Relaxed structures from a DFT study of interstitial Ni in ZnSe (F-43m)

They can include metastable forms and reference structures, such as a clean host or a free molecule. Learned potentials proposed many of the starting structures, and made any amorphous part.

A periodic cell (NiSe64Zn64, charge +1, atomic moments summing to 0.9 μB), relaxed in r2SCAN:
129
Lattice="-11.333 0 11.333 0 11.333 11.333 -11.333 11.333 0" pbc="T T T"
Zn -0.001 0.003 0.001
Zn -2.831 2.83 0.002
Zn -5.656 5.658 0
Zn -5.658 2.822 2.84
Zn -8.489 5.658 2.848
Zn -2.835 5.663 2.826
Zn -11.337 8.513 2.836
Zn -5.666 8.499 2.834
Zn -8.502 11.336 2.833
Se -4.255 4.25 4.246
Se -9.916 9.913 4.25
Se -12.751 12.744 4.245
Se -7.081 7.082 4.254
Zn -2.838 2.831 5.637
Zn -11.341 11.328 5.649
Zn -8.495 2.821 5.678
Zn -11.335 5.658 5.68
Zn -5.667 5.666 5.668
Zn -8.5 8.499 5.669
Zn -2.833 8.498 5.668
Zn -5.666 11.332 5.669
Se -7.089 4.25 7.08
Se -9.92 7.08 7.08
Se -4.251 7.082 7.084
Se -12.747 9.906 7.077
Se -7.081 9.912 7.084
Se -9.906 12.729 7.071
Se -15.605 12.765 7.064
Se -12.765 15.594 7.058
Zn -14.265 11.266 8.403
Zn -11.313 14.19 8.376
Zn -11.333 2.829 8.505
Zn -5.698 2.831 8.496
Zn -8.509 5.663 8.499
Zn -2.84 5.668 8.496
Zn -11.335 8.485 8.504
Zn -5.667 8.498 8.503
Zn -8.49 11.321 8.509
Zn -5.658 14.165 8.507
Se -9.918 4.245 9.917
Se -12.751 7.075 9.916
Se -7.091 7.08 9.911
Se -15.591 9.906 9.921
Se -9.902 9.892 9.914
Se -4.249 9.916 9.913
Se -18.423 12.743 9.916
Se -12.752 12.654 9.916
Se -7.069 12.731 9.918
Se -15.611 15.594 9.903
Se -9.86 15.575 9.934
Se -12.763 18.427 9.906
Ni -11.791 14.516 10.879
Zn -8.508 2.832 11.333
Zn -11.334 5.66 11.334
Zn -5.698 5.669 11.334
Zn -19.833 8.512 11.331
Zn -14.164 8.485 11.332
Zn -8.494 8.483 11.343
Zn -2.839 8.521 11.335
Zn -17.02 11.328 11.327
Zn -5.657 11.321 11.343
Zn -11.333 17.106 11.335
Zn -11.3 11.254 11.369
Zn -8.435 14.129 11.37
Zn -14.293 14.188 11.353
Se -12.75 4.245 12.75
Se -15.588 7.08 12.747
Se -15.597 18.422 12.731
Se -9.916 7.071 12.752
Se -18.419 9.912 12.753
Se -12.755 9.891 12.767
Se -7.081 9.906 12.754
Se -21.25 12.745 12.751
Se -15.598 12.728 12.762
Se -9.909 12.733 12.76
Se -4.248 12.744 12.751
Se -18.421 15.576 12.751
Se -12.735 15.574 12.809
Se -7.069 15.581 12.765
Se -9.901 18.422 12.768
Se -12.751 21.247 12.751
Zn -11.335 2.832 14.16
Zn -8.502 5.662 14.166
Zn -11.324 8.483 14.174
Zn -5.674 8.498 14.174
Zn -14.16 11.32 14.178
Zn -8.482 11.308 14.186
Zn -2.837 11.33 14.164
Zn -11.299 14.128 14.235
Zn -17.015 14.168 14.169
Zn -14.24 17.084 14.217
Se -12.758 7.08 15.577
Se -15.584 9.911 15.587
Se -9.915 9.905 15.587
Se -18.415 12.747 15.586
Se -12.752 12.73 15.601
Se -7.082 12.741 15.586
Se -21.251 15.576 15.581
Se -15.581 15.573 15.58
Se -9.904 15.581 15.6
Se -18.417 18.404 15.584
Se -12.742 18.416 15.588
Se -15.582 21.241 15.581
Zn -11.335 5.67 16.97
Zn -8.494 8.498 16.994
Zn -11.325 11.32 17.012
Zn -5.679 11.317 16.99
Zn -19.832 14.169 16.986
Zn -14.162 14.165 17.011
Zn -17.001 17 17
Zn -14.179 19.825 16.998
Se -12.756 9.916 18.419
Se -9.916 12.743 18.421
Se -15.586 12.751 18.416
Se -18.421 15.573 18.42
Se -12.75 15.577 18.421
Se -21.27 18.422 18.404
Se -15.584 18.405 18.417
Se -18.42 21.24 18.419
Zn -11.334 8.521 19.83
Zn -14.167 11.339 19.835
Zn -8.504 11.329 19.831
Zn -14.167 16.994 19.835
Zn -19.785 17.084 19.76
Zn -17.003 19.825 19.823
Se -12.749 12.745 21.252
Se -15.581 15.577 21.251
Se -18.415 18.416 21.259
Se -21.251 21.246 21.251

A periodic cell (NiSe27Zn27, charge +2, net moment 2 μB), relaxed in HSE06:
55
Lattice="-8.4998 0 8.4998 0 8.4998 8.4998 -8.4998 8.4998 0" pbc="T T T"
Se -4.271 4.261 4.223
Se -7.069 7.057 4.227
Se -9.944 9.881 4.262
Zn -8.351 8.518 5.642
Zn -2.833 2.979 5.652
Zn -5.648 5.686 5.663
Zn -0.022 5.688 5.665
Ni -11.32 8.479 5.693
Se -7.09 4.252 7.059
Se -9.898 7.086 7.098
Se -4.246 7.079 7.073
Se -12.732 9.897 7.059
Se -7.064 9.932 7.096
Se -9.902 12.756 7.098
Zn -2.836 5.686 8.474
Zn -5.644 8.502 8.47
Zn -8.493 11.344 8.501
Zn -5.674 14.162 8.501
Zn -5.772 2.954 8.608
Zn -8.419 5.609 8.586
Zn -11.351 8.524 8.646
Se -9.943 4.247 9.91
Se -12.765 7.061 9.929
Se -7.079 7.12 9.919
Se -15.585 9.884 9.919
Se -9.899 9.938 9.933
Se -4.269 9.939 9.888
Se -7.084 12.746 9.907
Se -12.718 12.753 9.928
Se -9.899 15.559 9.896
Zn -8.397 2.951 11.234
Zn -2.827 8.513 11.169
Zn -5.742 5.615 11.257
Zn -5.678 11.346 11.315
Zn -8.494 14.159 11.318
Zn -11.33 5.69 11.35
Zn -14.144 8.501 11.352
Zn -8.524 8.507 11.354
Zn -11.333 11.319 11.359
Se -7.105 9.941 12.728
Se -9.903 12.743 12.736
Se -9.92 7.083 12.754
Se -12.743 9.906 12.753
Se -15.57 12.753 12.779
Se -12.745 15.606 12.751
Zn -11.332 8.502 14.166
Zn -5.819 8.524 14.173
Zn -14.139 11.318 14.164
Zn -8.526 11.325 14.167
Zn -11.335 14.054 14.159
Se -9.918 9.909 15.576
Se -12.76 12.743 15.59
Se -15.595 15.563 15.594
Zn -8.52 8.502 16.974
Zn -11.331 11.322 16.967

A periodic cell (NiSe27Zn27, charge +1, net moment 1 μB), relaxed in HSE06:
55
Lattice="-8.4998 0 8.4998 0 8.4998 8.4998 -8.4998 8.4998 0" pbc="T T T"
Zn -2.757 2.751 0.026
Zn -5.694 5.672 0.046
Zn -2.746 0.038 2.724
Zn -0.043 2.751 2.735
Zn -2.856 5.657 2.836
Zn -5.679 8.469 2.828
Se -4.259 4.231 4.242
Se -7.092 7.059 4.244
Se -9.915 9.902 4.242
Zn -8.503 8.475 5.646
Zn -5.688 0.045 5.668
Zn -2.85 2.829 5.652
Zn -11.215 5.7 5.653
Zn -5.674 5.653 5.655
Zn -0.064 5.672 5.675
Zn -2.847 8.469 5.66
Zn -5.705 11.167 5.672
Se -7.088 4.233 7.07
Se -9.913 7.091 7.104
Se -4.26 7.059 7.076
Se -12.75 9.908 7.078
Se -7.124 9.877 7.106
Se -9.93 12.72 7.077
Zn -5.674 2.827 8.476
Zn -8.495 5.643 8.477
Zn -2.845 5.648 8.475
Zn -11.355 8.508 8.508
Zn -5.666 8.473 8.483
Zn -8.531 11.328 8.512
Se -9.924 4.248 9.906
Se -12.75 7.071 9.914
Se -7.122 7.091 9.897
Se -15.57 9.875 9.884
Se -9.947 9.915 9.93
Se -4.263 9.901 9.897
Se -12.755 12.729 9.896
Se -7.095 12.72 9.914
Se -9.898 15.54 9.879
Zn -5.679 5.692 11.201
Zn -8.529 8.508 11.336
Zn -11.358 11.334 11.339
Zn -5.672 11.329 11.331
Zn -8.494 14.15 11.325
Se -9.933 7.07 12.732
Se -12.753 9.873 12.736
Se -7.097 9.91 12.732
Se -15.656 12.714 12.733
Se -9.911 12.73 12.737
Se -12.736 15.642 12.718
Ni -13.747 13.709 13.741
Zn -8.497 11.326 14.157
Se -9.904 9.875 15.556
Se -12.751 12.713 15.64
Se -15.569 15.551 15.553
Zn -16.99 16.972 16.971

A periodic cell (NiSe27Zn27), relaxed in HSE06:
55
Lattice="-8.4998 0 8.4998 0 8.4998 8.4998 -8.4998 8.4998 0" pbc="T T T"
Zn -2.793 2.794 0.008
Zn -5.681 5.683 0.023
Zn -8.498 8.501 0.002
Zn -5.662 2.832 2.837
Zn -0.004 2.792 2.793
Zn -8.482 5.656 2.838
Zn -2.834 5.666 2.837
Zn -11.285 8.499 2.788
Zn -5.658 8.488 2.838
Se -4.248 4.243 4.253
Se -7.079 7.075 4.254
Se -9.913 9.904 4.253
Zn -5.684 0.018 5.687
Zn -8.486 2.835 5.661
Zn -2.834 2.832 5.665
Zn -11.281 5.666 5.659
Zn -5.667 5.665 5.67
Zn -0.019 5.685 5.686
Zn -8.495 8.497 5.668
Zn -2.835 8.489 5.661
Zn -5.666 11.286 5.664
Se -7.082 4.245 7.086
Se -9.916 7.082 7.09
Se -4.25 7.076 7.084
Se -12.743 9.912 7.087
Se -7.086 9.914 7.088
Se -9.919 12.737 7.085
Zn -5.659 2.835 8.488
Zn -8.497 5.668 8.501
Zn -2.835 5.658 8.485
Zn -11.333 8.507 8.509
Zn -5.667 8.498 8.498
Zn -8.506 11.337 8.508
Se -9.913 4.245 9.918
Se -12.742 7.08 9.923
Se -7.087 7.083 9.921
Se -15.563 9.901 9.91
Se -9.924 9.921 9.927
Se -4.248 9.903 9.919
Se -12.741 12.737 9.894
Se -7.081 12.735 9.923
Se -9.901 15.551 9.906
Zn -5.658 5.666 11.282
Zn -8.508 8.509 11.335
Zn -11.352 11.353 11.355
Se -9.919 7.08 12.748
Se -12.746 9.89 12.748
Se -7.083 9.912 12.747
Se -9.891 12.739 12.745
Se -15.65 12.759 12.752
Se -12.759 15.645 12.759
Ni -13.614 13.612 13.618
Se -9.905 9.901 15.569
Se -15.59 15.585 15.596
Se -12.751 12.757 15.652

A periodic cell (NiSe27Zn27, charge +3, net moment 1 μB), relaxed in HSE06:
55
Lattice="-8.4998 0 8.4998 0 8.4998 8.4998 -8.4998 8.4998 0" pbc="T T T"
Zn -0.128 0.132 0.127
Zn -2.765 2.78 0.096
Zn -5.703 5.696 0.158
Zn -2.733 0.131 2.732
Zn -0.101 2.778 2.76
Zn -5.679 2.863 2.867
Zn -8.492 5.678 2.868
Zn -2.869 5.683 2.869
Zn -5.681 8.501 2.868
Se -4.265 4.249 4.269
Se -7.088 7.075 4.27
Se -9.922 9.921 4.294
Zn -5.68 0.154 5.68
Zn -8.492 2.862 5.679
Zn -2.866 2.861 5.682
Zn -11.201 5.695 5.657
Zn -5.678 5.68 5.681
Zn -0.165 5.691 5.699
Zn -8.491 8.5 5.678
Zn -2.866 8.501 5.683
Zn -5.682 11.237 5.676
Se -7.09 4.249 7.094
Se -9.911 7.101 7.115
Se -4.265 7.076 7.093
Se -12.741 9.928 7.119
Se -7.106 9.906 7.109
Se -9.948 12.725 7.118
Zn -5.678 2.86 8.494
Zn -8.49 5.683 8.491
Zn -2.864 5.678 8.494
Zn -11.335 8.525 8.524
Zn -5.676 8.501 8.492
Zn -8.518 11.342 8.522
Se -9.929 4.29 9.93
Se -12.745 7.101 9.949
Se -7.113 7.103 9.911
Se -15.567 9.922 9.937
Se -9.929 9.918 9.93
Se -4.291 9.921 9.927
Se -12.74 12.725 9.909
Se -9.927 15.552 9.932
Se -7.113 12.727 9.951
Zn -5.659 5.691 11.194
Zn -8.524 8.528 11.335
Zn -11.338 11.342 11.339
Se -9.947 7.104 12.745
Se -7.116 9.929 12.742
Se -9.908 12.727 12.745
Se -12.749 9.905 12.753
Se -15.605 12.766 12.754
Se -12.781 15.568 12.778
Ni -14.175 14.153 14.184
Se -9.933 9.922 15.568
Se -12.742 12.754 15.619
Se -15.581 15.568 15.576

A periodic cell (NiSe27Zn27, charge +2, net moment 2 μB), relaxed in DD-RSH-CAM:
55
Lattice="-8.4998 0 8.4998 0 8.4998 8.4998 -8.4998 8.4998 0" pbc="T T T"
Se -4.276 4.265 4.218
Se -7.066 7.054 4.222
Se -9.921 9.911 4.24
Zn -8.337 8.518 5.64
Zn -2.834 2.993 5.651
Zn -5.649 5.686 5.663
Zn -0.021 5.687 5.665
Ni -11.321 8.489 5.689
Se -7.088 4.251 7.055
Se -9.889 7.071 7.107
Se -4.245 7.079 7.073
Se -12.754 9.926 7.081
Se -7.062 9.938 7.099
Se -9.898 12.76 7.101
Zn -2.836 5.685 8.475
Zn -5.643 8.503 8.469
Zn -8.491 11.345 8.503
Zn -5.678 14.16 8.504
Zn -5.774 2.953 8.612
Zn -8.411 5.594 8.594
Zn -11.352 8.524 8.661
Se -9.947 4.246 9.912
Se -12.77 7.058 9.931
Se -7.078 7.123 9.92
Se -15.585 9.886 9.919
Se -9.895 9.943 9.936
Se -4.272 9.943 9.886
Se -7.084 12.747 9.907
Se -12.715 12.753 9.926
Se -9.896 15.557 9.893
Zn -8.394 2.949 11.233
Zn -2.827 8.513 11.161
Zn -5.746 5.6 11.253
Zn -14.147 8.503 11.349
Zn -5.68 11.347 11.312
Zn -8.492 14.157 11.314
Zn -11.33 5.689 11.351
Zn -8.525 8.507 11.356
Zn -11.335 11.319 11.359
Se -7.107 9.947 12.725
Se -9.896 12.739 12.729
Se -12.759 15.588 12.738
Se -9.92 7.084 12.755
Se -12.744 9.905 12.753
Se -15.572 12.753 12.782
Zn -11.332 8.501 14.166
Zn -5.829 8.524 14.172
Zn -14.139 11.317 14.162
Zn -8.526 11.323 14.169
Zn -11.336 14.028 14.157
Se -9.917 9.908 15.577
Se -12.767 12.739 15.597
Se -15.597 15.561 15.597
Zn -8.517 8.503 16.977
Zn -11.33 11.32 16.967

A periodic cell (NiSe27Zn27), relaxed in DD-RSH-CAM:
55
Lattice="-8.4998 0 8.4998 0 8.4998 8.4998 -8.4998 8.4998 0" pbc="T T T"
Zn -0.001 0.003 0.003
Zn -2.803 2.804 0.006
Zn -5.672 5.674 0.016
Zn -2.795 0.002 2.797
Zn -5.658 2.828 2.834
Zn -0.003 2.802 2.803
Zn -8.486 5.657 2.838
Zn -2.831 5.661 2.835
Zn -5.659 8.491 2.839
Se -9.911 9.905 4.244
Se -4.247 4.241 4.252
Se -7.082 7.077 4.253
Zn -5.673 0.011 5.675
Zn -8.491 2.836 5.664
Zn -11.285 5.675 5.67
Zn -5.665 5.665 5.668
Zn -0.013 5.675 5.675
Zn -8.498 8.5 5.667
Zn -2.836 8.492 5.663
Zn -11.33 11.328 5.66
Zn -5.673 11.287 5.673
Se -7.082 4.246 7.087
Se -9.906 7.088 7.095
Se -4.25 7.078 7.086
Se -12.746 9.914 7.085
Se -7.091 9.904 7.096
Se -9.918 12.738 7.083
Zn -5.66 2.835 8.493
Zn -8.502 5.665 8.504
Zn -2.835 5.659 8.489
Zn -11.334 8.505 8.507
Zn -5.664 8.501 8.502
Zn -8.505 11.335 8.508
Se -9.914 4.236 9.919
Se -12.744 7.079 9.925
Se -7.092 7.089 9.909
Se -15.569 9.903 9.914
Se -9.922 9.917 9.926
Se -4.24 9.906 9.916
Se -12.747 12.744 9.905
Se -7.078 12.738 9.923
Se -9.905 15.559 9.911
Zn -5.669 5.675 11.287
Zn -8.504 8.506 11.336
Zn -11.347 11.349 11.348
Se -9.921 7.08 12.749
Se -15.637 12.745 12.744
Se -12.742 15.633 12.744
Se -12.746 9.9 12.751
Se -7.082 9.915 12.751
Se -9.901 12.742 12.75
Ni -13.614 13.612 13.619
Se -9.91 9.905 15.574
Se -12.742 12.743 15.64
Se -15.589 15.584 15.593

A periodic cell (NiSe27Zn27, charge +3, net moment 1 μB), relaxed in DD-RSH-CAM:
55
Lattice="-8.4998 0 8.4998 0 8.4998 8.4998 -8.4998 8.4998 0" pbc="T T T"
Zn -0.103 0.103 0.104
Zn -2.771 2.779 0.089
Zn -5.701 5.699 0.177
Zn -2.756 0.103 2.757
Zn -0.089 2.78 2.771
Zn -5.676 2.862 2.863
Zn -8.496 5.681 2.863
Zn -2.869 5.679 2.868
Zn -5.684 8.504 2.867
Se -4.266 4.249 4.271
Se -7.091 7.077 4.269
Se -9.923 9.921 4.287
Zn -5.681 0.168 5.679
Zn -8.496 2.862 5.682
Zn -2.861 2.859 5.681
Zn -11.182 5.698 5.66
Zn -5.678 5.683 5.681
Zn -0.178 5.693 5.694
Zn -8.492 8.504 5.676
Zn -2.866 8.505 5.686
Zn -5.684 11.204 5.675
Se -7.089 4.249 7.093
Se -9.905 7.106 7.117
Se -4.263 7.078 7.095
Se -12.741 9.932 7.119
Se -7.111 9.904 7.115
Se -9.945 12.728 7.118
Zn -5.68 2.86 8.498
Zn -8.491 5.679 8.491
Zn -2.859 5.68 8.5
Zn -11.338 8.523 8.521
Zn -5.673 8.504 8.493
Zn -8.521 11.341 8.523
Se -9.929 4.283 9.931
Se -7.116 7.108 9.905
Se -15.573 9.922 9.937
Se -9.928 9.911 9.93
Se -4.284 9.921 9.927
Se -12.741 12.728 9.913
Se -7.115 12.728 9.948
Se -9.927 15.562 9.932
Se -12.743 7.107 9.954
Zn -5.665 5.693 11.181
Zn -8.52 8.524 11.338
Zn -11.336 11.341 11.337
Se -9.954 7.108 12.742
Se -12.745 9.904 12.747
Se -7.118 9.936 12.741
Se -9.911 12.729 12.743
Se -15.606 12.76 12.751
Se -12.769 15.585 12.765
Ni -14.173 14.156 14.186
Se -9.933 9.922 15.575
Se -12.744 12.75 15.617
Se -15.594 15.585 15.589
